Er5Ni2In4 (Pbam)

The starting structure is Materials Project mp-1192568.

VASP relaxed the atoms and the lattice in PBE, with PBE PAW potentials (Ni_pv, In_d, Er_3), a 520 eV cutoff, Gaussian smearing of 0.1 eV and 3×2×8 k-points along the computed cell's own vectors. The spins are collinear and spin–orbit coupling is left out, so no moment has an orbital part. An atom's moment is the part within a sphere round it, so the atoms' moments needn't add up to the cell's.

Computing times, on virtual CPUs of a shared Intel Xeon server
Method | k-points | Work | Runs | Total CPU time
PBE (VASP) | 3×2×8 | 1 cell of 22 atoms, relaxed | 5 | 22 h
A total includes any relaxation, mostly from another method's geometry, and further runs for band edges, spin states, other properties or references, whose cells and meshes can differ.

The 4f electrons of Er are frozen in the core, as in Er³⁺, so no computed moment includes theirs. By Hund's rules the free ion has 9 μB, from spin and orbit together, and a crystal's field can lower that. The PBE formation energy is against the pure elements, each relaxed by the same method, and has no fitted corrections. In a test on known compounds, such values lay typically 0.05 eV per atom from measured enthalpies, and over 0.18 in one case of ten. It doesn't show whether the crystal is stable against other compounds.

The crystal is orthorhombic, Pbam (No. 55), with a = 7.938 Å, b = 17.756 Å, c = 3.581 Å. These and the sites are of the conventional cell, and the computed one has 22 atoms.

Element | Site | Position | Spin moment in PBE, without the 4f electrons of Er (μB)
Ni | 4h | 0.0237, 0.3037, 1/2 | 0.00
In | 4h | 0.2934, 0.0683, 1/2 | 0.00
In | 4h | 0.4262, 0.3484, 1/2 | 0.00
Er | 2a | 0, 0, 0 | 0.00
Er | 4g | 0.2447, 0.2212, 0 | 0.00
Er | 4g | 0.1148, 0.4114, 0 | 0.00

Property | Method and value
Net spin moment of the 22-atom cell, without the 4f electrons of Er | PBE gives 0.00 μB
Formation energy | PBE gives −0.533 eV/atom
Volume | PBE gives 22.94 Å³ per atom

In PBE the state given has no atom with a moment of 0.1 μB or more, and no gap or one of under 0.1 eV. Its spins started with sizes of 1.5 μB on Ni. The crystal was first relaxed from a start with parallel spins, and two other patterns of signs were then tried at that geometry. Both ended with much the same moments as the first. An order that wasn't tried may lie lower. The relaxation kept the symmetry of the atoms and their starting spins. Any distortions of under 0.02 Å were then averaged out.